Computed properties of GaAl5AsP5 (Cm)

This crystal was derived from GaAl5As6 (C2/m; itself made from AlAs by substitution) by replacing 83.3% of the As by P in an ordered pattern.

Method
Structure relaxed by PBE in a DFT program. Also run on that structure: r2SCAN. Relaxed separately: the machine-learned potential PET-OMat-S.

Computing times, on virtual CPUs of a shared Intel Xeon (Granite Rapids) server
Method | k-points | One run
PBE | 9×9×4 | 2.8 min on 1 CPU
r2SCAN | 9×9×4 | 5 min on 1 CPU
PET-OMat-S | n/a | under 1 s on 1 CPU
One run is the wall time to compute the 12-atom cell from scratch, at fixed geometry with those k-points, plus any analysis of its bands, orbitals and charges, which differs between methods.

The density of states is a broadened average over interpolated bands, and can be 20% or more from the value at the Fermi level itself. The formation energy's elemental references include orthorhombic P.

Structure
data_GaAl5AsP5
_symmetry_space_group_name_H-M 'Cm'
_symmetry_Int_Tables_number 8
_cell_length_a 13.311
_cell_length_b 3.618
_cell_length_c 8.658
_cell_angle_alpha 90
_cell_angle_beta 104.55
_cell_angle_gamma 90
loop_
_atom_site_label
_atom_site_fract_x
_atom_site_fract_y
_atom_site_fract_z
Al1 0.8348 0 0.1699
Al2 0.4957 0 0.4911
Al3 0.6652 0 0.3268
Al4 0.1652 0 0.8425
Al5 0.3418 0 0.6726
Ga1 0.9968 0 0.001
P1 0.3044 0 0.3607
P2 0.3574 0 0.9714
P3 0.9765 0 0.6909
P4 0.0263 0 0.306
P5 0.6402 0 0.0298
As1 0.6956 0 0.6372

Properties
Property | PBE | PET-OMat-S | r2SCAN
Formation energy (eV/atom) | −0.287 | −0.261 | n/a
Volume per atom (Å³) | 16.82 | 16.86 | n/a
Bulk modulus (GPa) | n/a | 80 | n/a
Density of states within 0.4 eV of E_F (states/eV per atom) | 0.23 | n/a | 0.19

It has no band gap in PBE, and the states at the Fermi level are mainly P p and As p.

Stability
At 0 K, PET-OMat-S finds no imaginary vibration in a supercell of 48 atoms. Its PBE energy of mixing from GaAl5As6 and GaAl5P6 in the C2/m structure is +6 meV/atom.